Relaxed structures: Ba2SnGeF8

In Ba2SnGeF8, every Ba atom was replaced by Ca or Sr. Each began in the structure of Ba2SnGeF8, and the atoms and the lattice relaxed within its symmetry.

Ba2SnGeF8 (P4mm), unstable to distortion according to a learned potential, relaxed in rVV10:
{"group": "P4mm", "cell": {"a": 4.366, "c": 10.543}, "sites": [["Ba", "1a", 0, 0, 0.6395], ["Ba", "1b", 0.5, 0.5, 0.3579], ["F", "1a", 0, 0, 0.3081], ["F", "1b", 0.5, 0.5, 0.6885], ["F", "2c", 0, 0.5, 0.1696], ["F", "2c", 0, 0.5, 0.4962], ["F", "2c", 0, 0.5, 0.8271], ["Ge", "1a", 0, 0, 0.1285], ["Sn", "1b", 0.5, 0.5, 0.8918]]}

Ca2SnGeF8 (P4mm), unstable to distortion according to a learned potential, relaxed in rVV10:
{"group": "P4mm", "cell": {"a": 4.227, "c": 9.696}, "sites": [["Ca", "1a", 0, 0, 0.6096], ["Ca", "1b", 0.5, 0.5, 0.3919], ["F", "1a", 0, 0, 0.3386], ["F", "1b", 0.5, 0.5, 0.6561], ["F", "2c", 0, 0.5, 0.196], ["F", "2c", 0, 0.5, 0.497], ["F", "2c", 0, 0.5, 0.7979], ["Ge", "1a", 0, 0, 0.1442], ["Sn", "1b", 0.5, 0.5, 0.8777]]}

Sr2SnGeF8 (P4mm), unstable to distortion according to a learned potential, relaxed in rVV10:
{"group": "P4mm", "cell": {"a": 4.279, "c": 10.098}, "sites": [["F", "1a", 0, 0, 0.324], ["F", "1b", 0.5, 0.5, 0.6721], ["F", "2c", 0, 0.5, 0.1854], ["F", "2c", 0, 0.5, 0.4964], ["F", "2c", 0, 0.5, 0.8106], ["Ge", "1a", 0, 0, 0.1376], ["Sn", "1b", 0.5, 0.5, 0.8835], ["Sr", "1a", 0, 0, 0.6258], ["Sr", "1b", 0.5, 0.5, 0.3722]]}

Sr2SnGeF8 (P4mm), held on the lattice of Ba2SnGeF8, relaxed in r2SCAN+rVV10:
{"group": "P4mm", "cell": {"a": 4.27, "c": 10.606}, "sites": [["F", "1a", 0, 0, 0.3329], ["F", "1b", 0.5, 0.5, 0.6638], ["F", "2c", 0, 0.5, 0.2065], ["F", "2c", 0, 0.5, 0.4963], ["F", "2c", 0, 0.5, 0.792], ["Ge", "1a", 0, 0, 0.1602], ["Sn", "1b", 0.5, 0.5, 0.8589], ["Sr", "1a", 0, 0, 0.6172], ["Sr", "1b", 0.5, 0.5, 0.3773]]}

Sr2SnGeF8 (P4mm), held on the lattice of Ba2SnGeF8, relaxed in rVV10:
{"group": "P4mm", "cell": {"a": 4.366, "c": 10.543}, "sites": [["F", "1a", 0, 0, 0.3357], ["F", "1b", 0.5, 0.5, 0.6614], ["F", "2c", 0, 0.5, 0.2012], ["F", "2c", 0, 0.5, 0.4966], ["F", "2c", 0, 0.5, 0.7957], ["Ge", "1a", 0, 0, 0.1577], ["Sn", "1b", 0.5, 0.5, 0.862], ["Sr", "1a", 0, 0, 0.6164], ["Sr", "1b", 0.5, 0.5, 0.3796]]}
